Relaxed structures: Ga2SeS

In a sheet of Ga2SeS, one Se atom in 8 was replaced by Cl, As or Br. All runs used one cell of 32 atoms, in which the atoms and the in-plane lattice relaxed.

Cl substituting for Se in a sheet of Ga2SeS, 1 in 8, relaxed in PBE (GPAW) (doubtful: the k-mesh, or the interpolation on it, may be too coarse):
32
Lattice="-6.5287 7.4813 0 -6.5287 -7.4813 0 0 0 17.9014" pbc="T T F"
Se -7.687 -5.616 6.501
Se -7.656 -1.891 6.503
Se -7.656 1.891 6.503
Se -7.687 5.616 6.501
S -4.375 -3.722 6.685
S -10.914 0 6.725
S -4.398 0 6.73
S -4.375 3.722 6.685
Ga -5.485 -5.584 7.662
Ga -8.764 -3.744 7.741
Ga -5.48 -1.879 7.745
Ga -8.735 0 7.678
Ga -2.242 0 7.744
Ga -5.48 1.879 7.745
Ga -8.764 3.744 7.741
Ga -5.485 5.584 7.662
Ga -5.635 -5.445 10.127
Ga -5.635 5.445 10.127
Ga -8.743 -3.734 10.232
Ga -5.533 -1.882 10.227
Ga -8.547 0 10.151
Ga -2.203 0 10.227
Ga -5.533 1.882 10.227
Ga -8.743 3.734 10.232
Cl -10.949 0 11.1
S -7.668 -5.608 11.287
S -7.673 -1.874 11.294
S -7.673 1.874 11.294
S -7.668 5.608 11.287
Se -4.399 0 11.422
Se -4.41 -3.762 11.454
Se -4.41 3.762 11.454

As substituting for Se in a sheet of Ga2SeS, 1 in 8, spin-polarized, relaxed in PBE (GPAW):
32
Lattice="-6.4927 7.5068 0 -6.4927 -7.5068 0 0 0 17.9014" pbc="T T F"
Se -7.633 -5.629 6.506
Se -7.624 -1.878 6.503
Se -7.624 1.878 6.503
Se -7.633 5.629 6.506
S -4.375 0 6.65
S -4.379 -3.755 6.671
S -4.379 3.755 6.671
S -10.876 0 6.754
Ga -5.457 -5.606 7.744
Ga -8.733 -3.75 7.716
Ga -5.431 -1.87 7.71
Ga -8.705 0 7.735
Ga -2.246 0 7.714
Ga -5.431 1.87 7.71
Ga -8.733 3.75 7.716
Ga -5.457 5.606 7.744
Ga -8.702 -3.74 10.19
Ga -5.459 -1.872 10.183
Ga -8.677 0 10.249
Ga -2.208 0 10.192
Ga -5.459 1.872 10.183
Ga -8.702 3.74 10.19
Ga -5.496 -5.623 10.255
Ga -5.496 5.623 10.255
S -7.664 -5.615 11.225
S -7.588 -1.891 11.22
S -7.588 1.891 11.22
S -7.664 5.615 11.225
As -10.875 0 11.319
Se -4.381 -3.728 11.412
Se -4.383 0 11.41
Se -4.381 3.728 11.412

Br substituting for Se in a sheet of Ga2SeS, 1 in 8, relaxed in PBE (GPAW) (doubtful: the k-mesh, or the interpolation on it, may be too coarse):
32
Lattice="-6.5432 7.5046 0 -6.5432 -7.5046 0 0 0 17.9014" pbc="T T F"
Se -7.704 -5.63 6.502
Se -7.674 -1.893 6.501
Se -7.674 1.893 6.501
Se -7.704 5.63 6.502
S -4.388 -3.737 6.683
S -10.938 0 6.747
S -4.406 0 6.723
S -4.388 3.737 6.683
Ga -5.501 -5.597 7.662
Ga -8.785 -3.752 7.733
Ga -5.49 -1.883 7.732
Ga -8.748 0 7.681
Ga -2.248 0 7.736
Ga -5.49 1.883 7.732
Ga -8.785 3.752 7.733
Ga -5.501 5.597 7.662
Ga -5.672 -5.421 10.121
Ga -5.672 5.421 10.121
Ga -8.763 -3.739 10.224
Ga -5.537 -1.881 10.212
Ga -8.525 0 10.151
Ga -2.208 0 10.22
Ga -5.537 1.881 10.212
Ga -8.763 3.739 10.224
S -7.702 -5.618 11.28
S -7.672 -1.887 11.286
Br -10.976 0 11.266
S -7.672 1.887 11.286
S -7.702 5.618 11.28
Se -4.417 -3.756 11.443
Se -4.408 0 11.409
Se -4.417 3.756 11.443
